Y3AlGeO8 (Cm)

This crystal was derived from Ga4GeO8 (C2/m) by replacing 25% of the Ga by Al in an ordered pattern, then replacing Ga by Y.

Method
Structure relaxed by r2SCAN in a DFT program. Also run on that structure: the hybrid HSE06. Relaxed separately: PBEsol.

Computing times, on virtual CPUs of a shared AMD EPYC server
Method | k-points | One run
r2SCAN | 8×8×8 | 4 min on 1 CPU
PBEsol | 8×8×8 | 2.3 min on 1 CPU
r2SCAN+rVV10 | 8×8×8 | 2.3 min on 1 CPU
HSE06 | 5×5×5 | 98 s on 2 CPUs
DD-r2SCANH | 5×5×5 | 1.8 min on 4 CPUs
One run is the wall time to compute the 13-atom cell from scratch, at fixed geometry with those k-points, plus any analysis of its bands, orbitals and charges, which differs between methods. One run of DD-r2SCANH leaves out the run for its permittivity.

An atom moved by 0.8 Å as the cell relaxed, so its bonds may not be those that it was built with. A machine-learned potential finds that this structure, once disturbed, distorts and gains at least 97 meV per atom.

Structure
data_Y3AlGeO8
_symmetry_space_group_name_H-M 'Cm'
_symmetry_Int_Tables_number 8
_cell_length_a 12.817
_cell_length_b 3.192
_cell_length_c 10.123
_cell_angle_alpha 90
_cell_angle_beta 125.33
_cell_angle_gamma 90
loop_
_atom_site_label
_atom_site_fract_x
_atom_site_fract_y
_atom_site_fract_z
O1 0.8554 0 0.2895
O2 0.1198 0 0.7109
O3 0.9081 0 0.781
O4 0.1227 0 0.2315
O5 0.6517 0 0.4656
O6 0.3365 0 0.4985
O7 0.599 0 0.9927
O8 0.4147 0 0.0133
Al1 0.75 0 0.365
Y1 0.2497 0 0.6496
Y2 0.5282 0 0.7361
Y3 0.4475 0 0.2548
Ge1 0.0167 0 0.0115

Properties
Band gap (eV): r2SCAN gives 3.34, HSE06 gives 4.39, PBEsol gives 2.72
Formation energy (eV/atom): r2SCAN gives −3.036, PBEsol gives −2.874
Volume per atom (Å³): r2SCAN gives 13.00, PBEsol gives 12.90
Harmonic-mean electron mass (m_e): r2SCAN gives 0.495, PBEsol gives 0.473

In r2SCAN the gap is indirect; the valence edge is mainly O p. The hybrid DD-r2SCANH in a DFT program disagrees on the band gap, giving 5.64 eV.

Stability
At 0 K, r2SCAN finds it unstable, with imaginary vibration at the zone centre (down to 124i cm⁻¹).